Computed properties of Pd4Co3Sn2 (C2/m)

This crystal was modelled from Pd4Cu3Sn2 (C2/m) by replacing Cu by Co.

The geometry is from PBEsol (our DFT code, 420 eV cutoff) under symmetry constraints. Single-point runs followed with the hybrid HISS (our DFT code) and r2SCAN (VASP). Values from the machine-learned potential PET-OMat-S follow a separate relaxation.

Computing times, on virtual CPUs of a shared AMD EPYC server
Method | k-points | One run
PBEsol (our DFT code) | 8×8×4 | 1.7 min on 1 CPU
r2SCAN (VASP) | 8×8×4 | not given
TASK (VASP) | 8×8×4 | not given
HISS (our DFT code) | 8×8×4 | 3.4 min on 12 CPUs
PET-OMat-S | n/a | under 1 s on 1 CPU
One run is the wall time to compute the 9-atom cell from scratch, at fixed geometry with those k-points, plus any analysis of its bands, orbitals and charges, which differs between methods.

HISS tends to make a metal's bands too wide and its moments too large, so a GGA is often nearer to measurement. HISS is a doubly range-separated hybrid on PBE, with exact exchange only at middle range. The density of states is a broadened average over interpolated bands, and can be 20% or more from the value at the Fermi level itself. Bulk Pd4Co3Sn2 was computed with parallel spins. At its relaxed geometry under PBEsol, the lower of two antiparallel starts ends within 15 meV per magnetic atom, so the true order is left open.

Monoclinic, C2/m (No. 12), with a = 8.438 Å, b = 3.942 Å, c = 8.115 Å, β = 107.0°
Co 2a (0, 0, 0), 4i (0.349, 0, 0.457)
Pd 4i (0.012, 0, 0.337), 4i (0.338, 0, 0.109)
Sn 4i (0.679, 0, 0.232)

Property | Method and value
Formation energy (eV/atom) | PBEsol gives −0.154, PET-OMat-S gives −0.146
Spin moment per atom (μB) | PBEsol gives 0.55, HISS gives 0.70, r2SCAN gives 0.63
Volume per atom (Å³) | PBEsol gives 14.34, PET-OMat-S gives 15.02
Bulk modulus (GPa) | PET-OMat-S gives 142
Density of states at E_F (states/eV per atom) | PBEsol gives 1.07, HISS gives 0.24, r2SCAN gives 0.53

It has no band gap in PBEsol, and the states at the Fermi level are mainly Co d. It has none in HISS either. The hybrid HSE06 in our DFT code has no result, as it relaxes the crystal to another structure.

At 0 K, PET-OMat-S finds no imaginary vibration in a supercell of 72 atoms.